Relaxed structures: TiTaC2

A uniaxial stress strained TiTaC2 along [100]. Positive strain is tensile. Indices refer to the conventional cell of the ordered crystal (Pmmn). On the cubic axes of the simpler crystal in which Ti and Ta aren't told apart, [100] is of the type <110>. The atoms and the rest of the lattice relaxed, so that the only stress is the imposed one.

TiTaC2 (Pmmn), relaxed in r2SCAN+SOC:
{"group": "Pmmn", "origin": 2, "cell": {"a": 3.112, "b": 4.405, "c": 6.21}, "sites": [["C", "2b", 0.25, 0.75, 0.1277], ["C", "2b", 0.25, 0.75, 0.6229], ["Ta", "2a", 0.25, 0.25, 0.1291], ["Ti", "2a", 0.25, 0.25, 0.6217]]}

TiTaC2 (Pmmn), +0.8% uniaxial strain along [100], relaxed in r2SCAN:
{"group": "Pmmn", "origin": 2, "cell": {"a": 3.137, "b": 4.402, "c": 6.199}, "sites": [["C", "2b", 0.25, 0.75, 0.1275], ["C", "2b", 0.25, 0.75, 0.6231], ["Ta", "2a", 0.25, 0.25, 0.1292], ["Ti", "2a", 0.25, 0.25, 0.6217]]}

TiTaC2 (Pmmn), +0.8% uniaxial strain along [100], relaxed in PBEsol:
{"group": "Pmmn", "origin": 2, "cell": {"a": 3.118, "b": 4.375, "c": 6.156}, "sites": [["C", "2b", 0.25, 0.75, 0.1284], ["C", "2b", 0.25, 0.75, 0.622], ["Ta", "2a", 0.25, 0.25, 0.1289], ["Ti", "2a", 0.25, 0.25, 0.622]]}

TiTaC2 (Pmmn), +0.8% uniaxial strain along [100], relaxed in r2SCAN+SOC:
{"group": "Pmmn", "origin": 2, "cell": {"a": 3.137, "b": 4.399, "c": 6.198}, "sites": [["C", "2b", 0.25, 0.75, 0.1275], ["C", "2b", 0.25, 0.75, 0.6232], ["Ta", "2a", 0.25, 0.25, 0.1291], ["Ti", "2a", 0.25, 0.25, 0.6218]]}

TiTaC2 (Pmmn), +1.6% uniaxial strain along [100], relaxed in r2SCAN:
{"group": "Pmmn", "origin": 2, "cell": {"a": 3.162, "b": 4.397, "c": 6.187}, "sites": [["C", "2b", 0.25, 0.75, 0.1274], ["C", "2b", 0.25, 0.75, 0.6233], ["Ta", "2a", 0.25, 0.25, 0.1292], ["Ti", "2a", 0.25, 0.25, 0.6218]]}

TiTaC2 (Pmmn), +1.6% uniaxial strain along [100], relaxed in PBEsol:
{"group": "Pmmn", "origin": 2, "cell": {"a": 3.143, "b": 4.371, "c": 6.142}, "sites": [["C", "2b", 0.25, 0.75, 0.1283], ["C", "2b", 0.25, 0.75, 0.6222], ["Ta", "2a", 0.25, 0.25, 0.1289], ["Ti", "2a", 0.25, 0.25, 0.6221]]}

TiTaC2 (Pmmn), +1.6% uniaxial strain along [100], relaxed in r2SCAN+SOC:
{"group": "Pmmn", "origin": 2, "cell": {"a": 3.162, "b": 4.394, "c": 6.186}, "sites": [["C", "2b", 0.25, 0.75, 0.1273], ["C", "2b", 0.25, 0.75, 0.6234], ["Ta", "2a", 0.25, 0.25, 0.1291], ["Ti", "2a", 0.25, 0.25, 0.6218]]}

TiTaC2 (Pmmn), +2.4% uniaxial strain along [100], relaxed in r2SCAN:
{"group": "Pmmn", "origin": 2, "cell": {"a": 3.187, "b": 4.391, "c": 6.175}, "sites": [["C", "2b", 0.25, 0.75, 0.1272], ["C", "2b", 0.25, 0.75, 0.6236], ["Ta", "2a", 0.25, 0.25, 0.1292], ["Ti", "2a", 0.25, 0.25, 0.6218]]}

TiTaC2 (Pmmn), +2.4% uniaxial strain along [100], relaxed in PBEsol:
{"group": "Pmmn", "origin": 2, "cell": {"a": 3.168, "b": 4.366, "c": 6.128}, "sites": [["C", "2b", 0.25, 0.75, 0.1281], ["C", "2b", 0.25, 0.75, 0.6225], ["Ta", "2a", 0.25, 0.25, 0.1289], ["Ti", "2a", 0.25, 0.25, 0.6221]]}

TiTaC2 (Pmmn), +2.4% uniaxial strain along [100], relaxed in r2SCAN+SOC:
{"group": "Pmmn", "origin": 2, "cell": {"a": 3.187, "b": 4.388, "c": 6.175}, "sites": [["C", "2b", 0.25, 0.75, 0.1271], ["C", "2b", 0.25, 0.75, 0.6237], ["Ta", "2a", 0.25, 0.25, 0.1292], ["Ti", "2a", 0.25, 0.25, 0.6218]]}

TiTaC2 (Pmmn), +2.4% uniaxial strain along [100], other dimensions held, relaxed in r2SCAN:
{"group": "Pmmn", "origin": 2, "cell": {"a": 3.187, "b": 4.405, "c": 6.212}, "sites": [["C", "2b", 0.25, 0.75, 0.1269], ["C", "2b", 0.25, 0.75, 0.6239], ["Ta", "2a", 0.25, 0.25, 0.1293], ["Ti", "2a", 0.25, 0.25, 0.6217]]}

TiTaC2 (Pmmn), +2.4% uniaxial strain along [100], other dimensions held, relaxed in PBEsol:
{"group": "Pmmn", "origin": 2, "cell": {"a": 3.168, "b": 4.38, "c": 6.17}, "sites": [["C", "2b", 0.25, 0.75, 0.1278], ["C", "2b", 0.25, 0.75, 0.6228], ["Ta", "2a", 0.25, 0.25, 0.129], ["Ti", "2a", 0.25, 0.25, 0.622]]}

TiTaC2 (Pmmn), +2.4% uniaxial strain along [100], other dimensions held, relaxed in r2SCAN+SOC:
{"group": "Pmmn", "origin": 2, "cell": {"a": 3.187, "b": 4.405, "c": 6.21}, "sites": [["C", "2b", 0.25, 0.75, 0.1269], ["C", "2b", 0.25, 0.75, 0.624], ["Ta", "2a", 0.25, 0.25, 0.1292], ["Ti", "2a", 0.25, 0.25, 0.6217]]}
